Relaxed structures: MgCdTi2O6

In MgCdTi2O6, one Ti atom in 8 (site 1 of 2) was replaced by Zr or Ta. All runs used one cell of 40 atoms, in which the atoms and the lattice relaxed.

Zr substituting for Ti (site 1 of 2) in MgCdTi2O6 (R3), 1 in 8, relaxed in PBEsol (VASP):
{"group": "R3", "cell": {"a": 10.392, "c": 14.27}, "sites": [["Cd", "3a", 0, 0, 0.6321], ["Cd", "9b", 0.1672, 0.3356, 0.9681], ["Mg", "3a", 0, 0, 0.3552], ["Mg", "9b", 0.0002, 0.5001, 0.3557], ["O", "9b", 0.0057, 0.8075, 0.5784], ["O", "9b", 0.0072, 0.3052, 0.5788], ["O", "9b", 0.0128, 0.6724, 0.092], ["O", "9b", 0.0131, 0.1718, 0.0918], ["O", "9b", 0.0284, 0.8703, 0.2463], ["O", "9b", 0.1621, 0.4884, 0.0916], ["O", "9b", 0.1688, 0.0113, 0.7563], ["O", "9b", 0.1851, 0.7064, 0.5827], ["Ti", "3a", 0, 0, 0.1457], ["Ti", "9b", 0.0015, 0.5001, 0.8511], ["Ti", "9b", 0.0064, 0.5048, 0.1458], ["Zr", "3a", 0, 0, 0.8506]]}

Ta substituting for Ti (site 1 of 2) in MgCdTi2O6 (R3), 1 in 8, spin-polarized, relaxed in PBEsol (VASP):
{"group": "R3", "cell": {"a": 10.359, "c": 14.29}, "sites": [["Cd", "3a", 0, 0, 0.6279], ["Cd", "9b", 0.1664, 0.3357, 0.9685], ["Mg", "3a", 0, 0, 0.3533], ["Mg", "9b", 0.0008, 0.5005, 0.3558], ["O", "9b", 0.0085, 0.305, 0.5792], ["O", "9b", 0.0089, 0.8049, 0.5803], ["O", "9b", 0.0118, 0.1725, 0.0915], ["O", "9b", 0.0121, 0.6733, 0.0919], ["O", "9b", 0.0269, 0.8697, 0.2463], ["O", "9b", 0.1617, 0.0082, 0.759], ["O", "9b", 0.1629, 0.4899, 0.0915], ["O", "9b", 0.1759, 0.1406, 0.9148], ["Ta", "3a", 0, 0, 0.8465], ["Ti", "3a", 0, 0, 0.1453], ["Ti", "9b", 0.0035, 0.5019, 0.8498], ["Ti", "9b", 0.0099, 0.5064, 0.1471]]}
